Computed properties of Sn2Cd6TeSSe6 (Amm2)

This crystal was built from SnGe3SSe3 (I4mm; itself made from GeSe by substitution) by replacing Ge by Cd, then replacing 50% of the S by Te in an ordered pattern.

VASP relaxed the cell in r2SCAN, with PBE PAW potentials (S, Se, Cd, Sn_d, Te), a 450 eV cutoff, Gaussian smearing of 0.1 eV. A copy was also relaxed with PBEsol (VASP) and the machine-learned potential PET-OMAD-S.

Computing times, on virtual CPUs of a shared Intel Xeon server
Method | k-points | One run
r2SCAN (VASP) | 5×5×4 | 4.2 min on 8 CPUs
PBEsol (VASP) | 5×5×4 | 2.9 min on 4 CPUs
HSE06 (VASP) | 6×6×4 | 95 min on 16 CPUs
PET-OMAD-S | n/a | under 1 s on 1 CPU
One run is the wall time to compute the 16-atom cell from scratch, at fixed geometry with those k-points, plus any analysis of its bands, orbitals and charges, which differs between methods. HSE06 (VASP) takes its exact exchange from every second k-point along each axis.

The formation energy's elemental references include the S8 molecule. The density of states is a broadened average over interpolated bands, and can be 20% or more from the value at the Fermi level itself.

Property | r2SCAN | PBEsol | PET-OMAD-S
Formation energy (eV/atom) | −0.550 | −0.439 | −0.443
Volume per atom (Å³) | 24.27 | 23.49 | 23.43
Bulk modulus (GPa) | n/a | n/a | 63
Density of states within 0.4 eV of E_F (states/eV per atom) | 0.14 | 0.18 | n/a

It has no band gap in r2SCAN. It has none in HSE06 either.

At 0 K, PET-OMAD-S finds no imaginary vibration at the zone centre.

The crystal is orthorhombic (Amm2). Its primitive cell in fractional coordinates:
a, b, c = 7.081, 7.081, 8.21 Å; α, β, γ = 90°, 90°, 109.34°
Te 0.2417 0.7583 0
S 0.7411 0.2589 0.5
Cd 0.9928 0.0072 0
Cd 0.5041 0.4959 0.5
Cd 0.9921 0.4901 0.2622
Cd 0.5099 0.0079 0.7378
Cd 0.9921 0.4901 0.7378
Cd 0.5099 0.0079 0.2622
Se 0.7574 0.2426 0
Se 0.2527 0.7473 0.5
Se 0.2522 0.2531 0.254
Se 0.7469 0.7478 0.746
Se 0.2522 0.2531 0.746
Se 0.7469 0.7478 0.254
Sn 0.5051 0.4949 0
Sn 0.0029 0.9971 0.5